Relaxed structures: InGa5AlAs7

One point defect at a time was put into InGa5AlAs7: Ga vacancy (site 1 of 5); As vacancy (site 5 of 7). The perfect cell has 42 atoms. Its lattice was held, and the atoms relaxed.

A neutral Ga vacancy (site 1 of 5) in InGa5AlAs7 (R3m), 42-atom cell, spin-polarized, relaxed in r2SCAN:
41
Lattice="0 7.0187 0 -6.0784 -3.5094 0 2.0261 1.1698 23.1917" pbc="T T T"
As -2.025 1.256 0.629
As -3.977 4.637 0.629
As -0.083 4.631 0.626
Al -2.03 1.179 3.084
Al -4.046 4.671 3.084
Al -0.016 4.67 3.082
As -2.03 -1.168 3.915
As -4.06 2.335 3.912
As -0.001 2.336 3.915
In -2.025 -1.167 6.542
In -4.053 2.339 6.541
In 0.003 2.34 6.542
As -4.051 0.001 7.63
As 0.002 0.001 7.63
As -2.025 3.51 7.627
Ga -4.052 0.001 10.079
Ga 0.001 0 10.079
Ga -2.025 3.51 10.076
As -4.051 -2.339 10.888
As -2.025 1.171 10.888
As 0.001 4.68 10.892
Ga -4.05 -2.338 13.358
Ga -2.024 1.171 13.358
Ga 0.002 4.68 13.365
As -2.026 -1.167 14.167
As -4.047 2.343 14.167
As 0.002 2.338 14.167
Ga -2.026 -1.168 16.644
Ga -4.05 2.341 16.644
Ga 0.001 2.339 16.644
As -4.06 0.006 17.441
As -2.015 3.516 17.441
As 0.001 7.009 17.441
Ga -4.095 0.025 19.932
Ga -1.986 3.533 19.934
Ga 0 6.97 19.932
As -4.052 -2.339 20.655
As -2.025 1.169 20.655
As 0 4.679 20.845
Ga -2.03 1.171 23.119
Ga -4.053 4.675 23.119

A neutral Ga vacancy (site 1 of 5) in InGa5AlAs7 (R3m), 42-atom cell, spin-polarized, relaxed in PBEsol (doubtful):
41
Lattice="0 7.0074 0 -6.0686 -3.5037 0 2.0229 1.1679 23.1539" pbc="T T T"
As -2.025 1.376 0.549
As -3.867 4.566 0.549
As -0.187 4.563 0.545
Al -2.026 1.187 3.01
Al -4.031 4.659 3.01
Al -0.023 4.658 3.008
As -2.026 -1.158 3.861
As -4.061 2.327 3.86
As 0.007 2.328 3.861
In -2.021 -1.162 6.481
In -4.05 2.333 6.48
In 0.006 2.334 6.481
As -4.045 0.001 7.598
As 0.001 0 7.598
As -2.022 3.504 7.585
Ga -2.021 3.505 10.044
Ga -4.046 0.001 10.054
Ga 0.001 7.007 10.054
As -2.023 1.169 10.87
As -4.044 4.671 10.87
As -0.001 4.671 10.877
Ga -2.021 1.17 13.348
Ga -4.043 4.672 13.348
Ga 0.001 4.672 13.358
As -2.025 -1.165 14.166
As -4.04 2.339 14.167
As 0.001 2.332 14.166
Ga -2.024 -1.165 16.652
Ga -4.041 2.338 16.653
Ga 0.002 2.333 16.652
As -4.058 0.008 17.456
As -2.008 3.512 17.456
As 0.001 6.993 17.456
Ga -4.091 0.028 19.955
Ga -1.975 3.532 19.957
Ga 0.001 6.954 19.955
As -4.045 -2.335 20.661
As -2.022 1.168 20.661
As 0.003 4.673 20.924
Ga -2.025 1.168 23.149
Ga 2.022 8.174 23.149

A neutral As vacancy (site 5 of 7) in InGa5AlAs7 (R3m), 42-atom cell, spin-polarized, relaxed in r2SCAN:
41
Lattice="0 7.0187 0 -6.0784 -3.5094 0 2.0261 1.1698 23.1917" pbc="T T T"
As -4.049 -2.338 0.751
As -2.04 1.171 0.765
As -0.006 4.667 0.765
Al -4.055 -2.341 3.231
Al -2.03 1.158 3.255
Al -0.012 4.682 3.255
As -4.071 2.349 4.031
As -0.001 2.318 4.031
As -2.024 -1.169 4.058
In 0.117 1.863 6.704
In -4.406 2.679 6.704
In -1.643 -0.948 6.76
As -4.052 0.095 7.472
As -1.943 3.462 7.472
Ga -4.065 0.01 9.886
Ga -2.023 3.493 9.886
Ga -0.02 -0.012 10.311
As -4.03 -2.326 10.771
As -2.071 1.183 10.812
As -0.011 4.634 10.812
Ga -4.057 -2.342 13.272
Ga -2.031 1.166 13.297
Ga -0.006 4.677 13.297
As -2.034 -1.174 14.097
As -4.058 2.34 14.097
As -0.002 2.334 14.097
Ga -2.036 -1.175 16.577
Ga -4.057 2.338 16.577
Ga -0.004 2.337 16.577
As -4.058 -0.003 17.383
As -0.007 -0.004 17.379
As -2.032 3.506 17.383
Ga -4.057 -0.005 19.863
Ga -0.004 -0.003 19.86
Ga -2.033 3.507 19.863
As -4.058 -2.343 20.673
As -2.032 1.168 20.661
As -0.004 4.675 20.661
Ga -2.031 1.169 23.137
Ga -0.003 4.675 23.137
Ga 2.019 1.166 23.156

A neutral As vacancy (site 5 of 7) in InGa5AlAs7 (R3m), 42-atom cell, spin-polarized, relaxed in PBEsol:
41
Lattice="0 7.0074 0 -6.0686 -3.5037 0 2.0229 1.1679 23.1539" pbc="T T T"
As -4.043 -2.334 0.763
As -2.039 1.169 0.778
As -0.007 4.657 0.778
Al -4.047 -2.337 3.246
Al -2.027 1.154 3.27
Al -0.014 4.675 3.27
As -2.02 -1.166 4.087
As -4.066 2.346 4.052
As -0.001 2.313 4.052
In 0.112 1.854 6.72
In -4.407 2.674 6.72
In -1.621 -0.936 6.782
As -4.042 0.091 7.451
As -1.942 3.462 7.451
Ga -4.059 0.008 9.869
Ga -2.023 3.488 9.869
Ga -0.023 -0.014 10.182
As -4.029 -2.326 10.735
As -2.065 1.178 10.775
As -0.012 4.63 10.775
Ga -4.056 -2.342 13.232
Ga -2.018 1.161 13.257
Ga -0.004 4.679 13.257
As -2.033 -1.174 14.062
As -4.046 2.335 14.061
As -0.001 2.336 14.061
Ga -2.033 -1.174 16.54
Ga -4.048 2.334 16.54
Ga -0.003 2.335 16.54
As -0.007 -0.004 17.345
As -4.05 -0.003 17.353
As -2.028 3.501 17.353
Ga -4.051 -0.005 19.831
Ga -0.004 -0.002 19.826
Ga -2.03 3.502 19.831
As -4.052 -2.34 20.648
As -2.028 1.166 20.632
As -0.005 4.668 20.632
Ga -2.029 1.166 23.107
Ga 2.014 1.163 23.131
Ga -0.005 4.667 23.107
